Relaxed structures: BaBiO3

In BaBiO3, every O atom was replaced by N or S. Each began in the structure of BaBiO3, and the atoms and the lattice relaxed within its symmetry.

BaBiO3 (Pm-3m), unstable to distortion according to a learned potential, relaxed in WC (Quantum ESPRESSO):
{"group": "Pm-3m", "cell": {"a": 4.37}, "sites": [["Ba", "1a", 0, 0, 0], ["Bi", "1b", 0.5, 0.5, 0.5], ["O", "3c", 0, 0.5, 0.5]]}

BaBiO3 (Pm-3m), unstable to distortion according to a learned potential, relaxed in TM (VASP):
{"group": "Pm-3m", "cell": {"a": 4.378}, "sites": [["Ba", "1a", 0, 0, 0], ["Bi", "1b", 0.5, 0.5, 0.5], ["O", "3c", 0, 0.5, 0.5]]}

BaBiO3 (Pm-3m), unstable to distortion according to a learned potential, relaxed in HSE12 (our DFT code):
{"group": "Pm-3m", "cell": {"a": 4.347}, "sites": [["Ba", "1a", 0, 0, 0], ["Bi", "1b", 0.5, 0.5, 0.5], ["O", "3c", 0, 0.5, 0.5]]}

BaBiO3 (Pm-3m), unstable to distortion according to a learned potential, relaxed in HSE06 (our DFT code):
{"group": "Pm-3m", "cell": {"a": 4.358}, "sites": [["Ba", "1a", 0, 0, 0], ["Bi", "1b", 0.5, 0.5, 0.5], ["O", "3c", 0, 0.5, 0.5]]}

BaBiN3 (Pm-3m), unstable to distortion according to a learned potential, relaxed in PBEsol (our DFT code):
{"group": "Pm-3m", "cell": {"a": 4.357}, "sites": [["Ba", "1a", 0, 0, 0], ["Bi", "1b", 0.5, 0.5, 0.5], ["N", "3c", 0, 0.5, 0.5]]}

BaBiN3 (Pm-3m), unstable to distortion according to a learned potential, relaxed in WC (Quantum ESPRESSO):
{"group": "Pm-3m", "cell": {"a": 4.384}, "sites": [["Ba", "1a", 0, 0, 0], ["Bi", "1b", 0.5, 0.5, 0.5], ["N", "3c", 0, 0.5, 0.5]]}

BaBiN3 (Pm-3m), unstable to distortion according to a learned potential, relaxed in TM (VASP):
{"group": "Pm-3m", "cell": {"a": 4.379}, "sites": [["Ba", "1a", 0, 0, 0], ["Bi", "1b", 0.5, 0.5, 0.5], ["N", "3c", 0, 0.5, 0.5]]}

BaBiN3 (Pm-3m), unstable to distortion according to a learned potential, relaxed in LAK (VASP):
{"group": "Pm-3m", "cell": {"a": 4.432}, "sites": [["Ba", "1a", 0, 0, 0], ["Bi", "1b", 0.5, 0.5, 0.5], ["N", "3c", 0, 0.5, 0.5]]}

BaBiN3 (Pm-3m), unstable to distortion according to a learned potential, relaxed in HSE12 (our DFT code):
{"group": "Pm-3m", "cell": {"a": 4.332}, "sites": [["Ba", "1a", 0, 0, 0], ["Bi", "1b", 0.5, 0.5, 0.5], ["N", "3c", 0, 0.5, 0.5]]}

BaBiN3 (Pm-3m), unstable to distortion according to a learned potential, relaxed in HSE06 (our DFT code):
{"group": "Pm-3m", "cell": {"a": 4.348}, "sites": [["Ba", "1a", 0, 0, 0], ["Bi", "1b", 0.5, 0.5, 0.5], ["N", "3c", 0, 0.5, 0.5]]}

BaBiS3 (Pm-3m), unstable to distortion according to a learned potential, relaxed in PBEsol (our DFT code):
{"group": "Pm-3m", "cell": {"a": 5.177}, "sites": [["Ba", "1a", 0, 0, 0], ["Bi", "1b", 0.5, 0.5, 0.5], ["S", "3c", 0, 0.5, 0.5]]}

BaBiS3 (Pm-3m), unstable to distortion according to a learned potential, relaxed in WC (Quantum ESPRESSO):
{"group": "Pm-3m", "cell": {"a": 5.199}, "sites": [["Ba", "1a", 0, 0, 0], ["Bi", "1b", 0.5, 0.5, 0.5], ["S", "3c", 0, 0.5, 0.5]]}

BaBiS3 (Pm-3m), unstable to distortion according to a learned potential, relaxed in TM (VASP):
{"group": "Pm-3m", "cell": {"a": 5.18}, "sites": [["Ba", "1a", 0, 0, 0], ["Bi", "1b", 0.5, 0.5, 0.5], ["S", "3c", 0, 0.5, 0.5]]}

BaBiS3 (Pm-3m), unstable to distortion according to a learned potential, relaxed in LAK (VASP):
{"group": "Pm-3m", "cell": {"a": 5.268}, "sites": [["Ba", "1a", 0, 0, 0], ["Bi", "1b", 0.5, 0.5, 0.5], ["S", "3c", 0, 0.5, 0.5]]}

BaBiS3 (Pm-3m), unstable to distortion according to a learned potential, relaxed in HSE12 (our DFT code):
{"group": "Pm-3m", "cell": {"a": 5.183}, "sites": [["Ba", "1a", 0, 0, 0], ["Bi", "1b", 0.5, 0.5, 0.5], ["S", "3c", 0, 0.5, 0.5]]}

BaBiS3 (Pm-3m), unstable to distortion according to a learned potential, relaxed in HSE06 (our DFT code):
{"group": "Pm-3m", "cell": {"a": 5.194}, "sites": [["Ba", "1a", 0, 0, 0], ["Bi", "1b", 0.5, 0.5, 0.5], ["S", "3c", 0, 0.5, 0.5]]}

BaBiN3 (Pm-3m), held on the lattice of BaBiO3, relaxed in r2SCAN (our DFT code):
{"group": "Pm-3m", "cell": {"a": 4.37}, "sites": [["Ba", "1a", 0, 0, 0], ["Bi", "1b", 0.5, 0.5, 0.5], ["N", "3c", 0, 0.5, 0.5]]}

BaBiN3 (Pm-3m), held on the lattice of BaBiO3, relaxed in PBEsol (our DFT code):
{"group": "Pm-3m", "cell": {"a": 4.355}, "sites": [["Ba", "1a", 0, 0, 0], ["Bi", "1b", 0.5, 0.5, 0.5], ["N", "3c", 0, 0.5, 0.5]]}

BaBiN3 (Pm-3m), held on the lattice of BaBiO3, relaxed in WC (Quantum ESPRESSO):
{"group": "Pm-3m", "cell": {"a": 4.37}, "sites": [["Ba", "1a", 0, 0, 0], ["Bi", "1b", 0.5, 0.5, 0.5], ["N", "3c", 0, 0.5, 0.5]]}

BaBiN3 (Pm-3m), held on the lattice of BaBiO3, relaxed in TM (VASP):
{"group": "Pm-3m", "cell": {"a": 4.378}, "sites": [["Ba", "1a", 0, 0, 0], ["Bi", "1b", 0.5, 0.5, 0.5], ["N", "3c", 0, 0.5, 0.5]]}

BaBiN3 (Pm-3m), held on the lattice of BaBiO3, relaxed in LAK (VASP):
{"group": "Pm-3m", "cell": {"a": 4.418}, "sites": [["Ba", "1a", 0, 0, 0], ["Bi", "1b", 0.5, 0.5, 0.5], ["N", "3c", 0, 0.5, 0.5]]}

BaBiN3 (Pm-3m), held on the lattice of BaBiO3, relaxed in HSE12 (our DFT code):
{"group": "Pm-3m", "cell": {"a": 4.347}, "sites": [["Ba", "1a", 0, 0, 0], ["Bi", "1b", 0.5, 0.5, 0.5], ["N", "3c", 0, 0.5, 0.5]]}

BaBiN3 (Pm-3m), held on the lattice of BaBiO3, relaxed in HSE06 (our DFT code):
{"group": "Pm-3m", "cell": {"a": 4.358}, "sites": [["Ba", "1a", 0, 0, 0], ["Bi", "1b", 0.5, 0.5, 0.5], ["N", "3c", 0, 0.5, 0.5]]}
